Relaxed structures: BaZrO3

In BaZrO3, one Ba atom in 8 was replaced by Mg, Sc or Y. All runs used one cell of 40 atoms, in which the atoms and the lattice relaxed.

BaZrO3 (Pm-3m), relaxed in r2SCAN50:
{"group": "Pm-3m", "cell": {"a": 4.164}, "sites": [["Ba", "1a", 0, 0, 0], ["O", "3c", 0, 0.5, 0.5], ["Zr", "1b", 0.5, 0.5, 0.5]]}

Mg substituting for Ba in BaZrO3 (Pm-3m), 1 in 8, relaxed in PBEsol (doubtful: the result may have an error that comes from the set-up or the analysis):
{"group": "Amm2", "cell": {"a": 8.274, "b": 11.739, "c": 11.887}, "sites": [["Ba", "2a", 0, 0, 0.4942], ["Ba", "2b", 0.5, 0, 0.0074], ["Ba", "2b", 0.5, 0, 0.4909], ["Ba", "4d", 0, 0.2462, 0.2463], ["Ba", "4e", 0.5, 0.2434, 0.2485], ["Mg", "2a", 0, 0, 0.9069], ["O", "2a", 0, 0, 0.2552], ["O", "2a", 0, 0, 0.7281], ["O", "2b", 0.5, 0, 0.2638], ["O", "2b", 0.5, 0, 0.7837], ["O", "4d", 0, 0.2319, 0.5236], ["O", "4e", 0.5, 0.2345, 0.9778], ["O", "8f", 0.1962, 0.1165, 0.8814], ["O", "8f", 0.2446, 0.1271, 0.3774], ["O", "8f", 0.2676, 0.1288, 0.131], ["O", "8f", 0.2784, 0.1268, 0.628], ["Zr", "4c", 0.2474, 0, 0.248], ["Zr", "4c", 0.2562, 0, 0.7427], ["Zr", "8f", 0.2454, 0.2442, 0.9982]]}

Mg substituting for Ba in BaZrO3 (Pm-3m), 1 in 8, relaxed in r2SCAN (doubtful: the result may have an error that comes from the set-up or the analysis):
{"group": "Amm2", "cell": {"a": 8.322, "b": 11.815, "c": 11.957}, "sites": [["Ba", "2a", 0, 0, 0.4951], ["Ba", "2b", 0.5, 0, 0.0069], ["Ba", "2b", 0.5, 0, 0.4909], ["Ba", "4d", 0, 0.2459, 0.2463], ["Ba", "4e", 0.5, 0.2435, 0.2486], ["Mg", "2a", 0, 0, 0.9063], ["O", "2a", 0, 0, 0.256], ["O", "2a", 0, 0, 0.7306], ["O", "2b", 0.5, 0, 0.2613], ["O", "2b", 0.5, 0, 0.7811], ["O", "4d", 0, 0.2326, 0.5212], ["O", "4e", 0.5, 0.235, 0.9801], ["O", "8f", 0.1976, 0.1161, 0.8819], ["O", "8f", 0.246, 0.1274, 0.3772], ["O", "8f", 0.2651, 0.1286, 0.1309], ["O", "8f", 0.2753, 0.1265, 0.6282], ["Zr", "4c", 0.2471, 0, 0.2479], ["Zr", "4c", 0.2558, 0, 0.7428], ["Zr", "8f", 0.245, 0.244, 0.9983]]}

Mg substituting for Ba in BaZrO3 (Pm-3m), 1 in 8, relaxed in r2SCAN50 (doubtful: the result may have an error that comes from the set-up or the analysis):
{"group": "Amm2", "cell": {"a": 8.249, "b": 11.699, "c": 11.83}, "sites": [["Ba", "2a", 0, 0, 0.4959], ["Ba", "2b", 0.5, 0, 0.0072], ["Ba", "2b", 0.5, 0, 0.4917], ["Ba", "4d", 0, 0.2459, 0.247], ["Ba", "4e", 0.5, 0.2435, 0.2489], ["Mg", "2a", 0, 0, 0.907], ["O", "2a", 0, 0, 0.2564], ["O", "2a", 0, 0, 0.732], ["O", "2b", 0.5, 0, 0.2596], ["O", "2b", 0.5, 0, 0.7789], ["O", "4d", 0, 0.2336, 0.5193], ["O", "4e", 0.5, 0.2353, 0.9812], ["O", "8f", 0.1995, 0.1161, 0.8812], ["O", "8f", 0.2468, 0.1276, 0.3766], ["O", "8f", 0.264, 0.1284, 0.1306], ["O", "8f", 0.2735, 0.1263, 0.6276], ["Zr", "4c", 0.247, 0, 0.2485], ["Zr", "4c", 0.2552, 0, 0.7441], ["Zr", "8f", 0.2453, 0.2446, 0.9993]]}

Sc substituting for Ba in BaZrO3 (Pm-3m), 1 in 8, spin-polarized, relaxed in PBEsol (doubtful: the result may have an error that comes from the set-up or the analysis):
40
Lattice="8.3577 0 -0.0007 0 8.3577 0.0007 -0.0007 0.0007 8.3533" pbc="T T T"
Ba 4.171 0.004 0.042
O 2.234 2.226 0.02
O 6.113 2.242 0.02
Ba 8.351 4.183 0.042
O 2.219 6.136 0.019
O 6.129 6.12 0.02
Ba 4.17 4.185 0.125
O 2.173 0.003 2.091
O 6.173 0.003 2.081
Zr 2.072 2.081 2.069
Zr 6.273 2.082 2.069
O 8.351 2.182 2.081
O 8.351 6.182 2.091
Zr 2.072 6.283 2.07
Zr 6.273 6.282 2.069
O 4.173 2.125 2.235
O 2.117 4.182 2.22
O 6.229 4.182 2.235
O 4.173 6.238 2.22
Ba 8.353 0.002 3.944
Ba 4.174 0.002 4.082
Ba 4.171 4.183 4.096
Ba 8.353 4.181 4.082
O 1.971 1.993 4.221
O 6.375 1.98 4.222
O 1.984 6.371 4.221
O 6.362 6.384 4.221
O 4.173 1.994 6.184
O 1.985 4.182 6.197
O 6.361 4.182 6.184
O 4.173 6.37 6.197
Zr 2.108 2.117 6.276
Zr 6.238 2.117 6.276
Zr 2.108 6.247 6.276
Zr 6.238 6.247 6.276
O 1.901 0.003 6.518
O 6.443 0.003 6.534
O 8.351 1.912 6.534
O 8.351 6.454 6.518
Sc 8.353 0.002 7.358

Sc substituting for Ba in BaZrO3 (Pm-3m), 1 in 8, spin-polarized, relaxed in r2SCAN (doubtful):
40
Lattice="8.405 -0.0002 0.0009 -0.0002 8.405 -0.0009 0.0009 -0.0009 8.4167" pbc="T T T"
Ba 4.196 0.003 0.032
O 2.21 2.221 0.023
O 6.184 2.218 0.023
Ba 8.399 4.206 0.032
O 2.215 6.187 0.023
O 6.181 6.191 0.023
Ba 4.197 4.205 0.105
Zr 2.077 2.084 2.068
Zr 6.317 2.084 2.068
Zr 2.078 6.324 2.068
Zr 6.318 6.325 2.068
O 2.203 0.002 2.18
O 6.194 0.002 2.179
O 4.197 2.137 2.205
O 8.4 2.208 2.179
O 2.13 4.204 2.207
O 6.265 4.205 2.205
O 8.4 6.199 2.18
O 4.197 6.272 2.207
Ba 8.4 0.002 4.01
Ba 4.198 0.002 4.131
Ba 4.197 4.205 4.104
Ba 8.4 4.204 4.131
O 2.038 2.046 4.26
O 6.356 2.046 4.259
O 2.038 6.364 4.261
O 6.356 6.364 4.26
O 4.197 2.027 6.284
Zr 2.123 2.131 6.312
Zr 6.27 2.132 6.311
O 2.018 4.205 6.283
O 6.375 4.205 6.284
Zr 2.123 6.279 6.313
Zr 6.271 6.278 6.312
O 4.197 6.384 6.283
O 1.961 0.003 6.529
O 6.432 0.003 6.524
O 8.399 1.97 6.524
O 8.399 6.441 6.529
Sc 8.396 0.006 7.353

Y substituting for Ba in BaZrO3 (Pm-3m), 1 in 8, relaxed in PBEsol:
40
Lattice="8.2987 0.0002 0 0.0002 8.294 -0.0004 0 -0.0004 8.335" pbc="T T T"
O 8.296 6.666 1.637
O 4.147 2.273 1.875
O 1.833 4.142 1.984
O 6.461 4.142 1.984
O 8.296 1.716 2.072
Zr 2.074 2.055 2.076
Zr 6.221 2.055 2.076
Zr 2.053 6.256 2.062
Zr 6.241 6.256 2.062
O 2.31 8.292 2.187
O 5.983 8.292 2.188
O 4.147 6.038 2.3
O 2.131 2.153 4.164
O 6.163 2.153 4.164
Ba 4.147 4.134 4.162
Ba 8.296 4.067 4.162
O 1.763 6.147 4.164
O 6.531 6.147 4.164
Ba 4.147 8.239 4.163
Ba 8.297 8.266 4.162
O 4.147 6.036 6.028
O 2.313 8.292 6.141
O 5.982 8.292 6.142
O 8.296 1.71 6.258
Zr 2.074 2.056 6.251
Zr 6.22 2.055 6.251
O 1.829 4.142 6.344
O 6.465 4.142 6.344
Zr 2.053 6.256 6.266
Zr 6.241 6.255 6.266
O 4.147 2.276 6.452
O 8.296 6.673 6.693
Ba 4.147 0.034 8.332
Y 8.297 0.293 8.325
O 1.779 1.746 8.331
O 6.515 1.746 8.331
Ba 4.147 4.268 8.332
Ba 8.296 4.255 8.332
O 2.347 6.264 8.331
O 5.947 6.264 8.331
